Computed properties of RbScGeBr3Cl3 (P1)

This crystal was modelled from RbScGeCl6 (P312) by replacing 50% of the Cl by Br in an ordered pattern.

How was it computed?
Our DFT code relaxed the cell in r2SCAN, with our DFT code's soft PAW datasets, plane waves to 500 eV, Gaussian smearing of 0.02 eV. That geometry also served for the hybrid HSE06 (our DFT code). A copy was also relaxed with PBEsol (our DFT code).

Computing times, on virtual CPUs of a shared AMD EPYC server
Method | k-points | One run
r2SCAN (our DFT code) | 5×5×4 | 2.2 min on 1 CPU
PBEsol (our DFT code) | 5×5×4 | 71 s on 1 CPU
r2SCAN+D3(BJ) (our DFT code) | 5×5×4 | 72 s on 1 CPU
mBEEF (VASP) | 5×5×4 | not given
HSE06 (our DFT code) | 3×3×2 | 64 s on 1 CPU
HSE12 (our DFT code) | 3×3×2 | 69 s on 1 CPU
One run is the wall time to compute the 9-atom cell from scratch, at fixed geometry with those k-points, plus any analysis of its bands, orbitals and charges, which differs between methods.

The formation energy's elemental references include the Br2 molecule.

Where are the atoms?
data_RbScGeBr3Cl3
_symmetry_space_group_name_H-M 'P1'
_symmetry_Int_Tables_number 1
_cell_length_a 6.896
_cell_length_b 6.911
_cell_length_c 7.365
_cell_angle_alpha 90.24
_cell_angle_beta 90.21
_cell_angle_gamma 119.89
loop_
_atom_site_label
_atom_site_fract_x
_atom_site_fract_y
_atom_site_fract_z
Cl1 0.9853 0.3615 0.6828
Br1 0.375 0.0047 0.7149
Br2 0.6436 0.6228 0.7126
Cl2 0.3782 0.346 0.3086
Cl3 0.6367 0.0107 0.3075
Br3 0.9815 0.6176 0.2732
Sc1 0.6672 0.3255 0.4915
Ge1 0.3333 0.6631 0.5018
Rb1 0.9992 0.0481 0.007

What is known of its stability?
At 0 K, r2SCAN finds a vibration that is very soft or unstable.

What does the calculation predict?
Band gap (eV): r2SCAN gives 3.20, HSE06 gives 4.09, PBEsol gives 2.87
Formation energy (eV/atom): r2SCAN gives −1.777, PBEsol gives −1.631
Volume per atom (Å³): r2SCAN gives 33.81, PBEsol gives 32.93
Bulk modulus (GPa): PBEsol gives 14

In r2SCAN the gap is nearly direct; the valence edge is mainly Br p, Ge s and Cl p; the conduction edge is mainly Sc d. LDA in the program VASP disagrees on the volume per atom, giving 29.21 Å³. Local-orbital vdW-DF-cx in the program SIESTA has no result, as its relaxation didn't settle in 14 steps.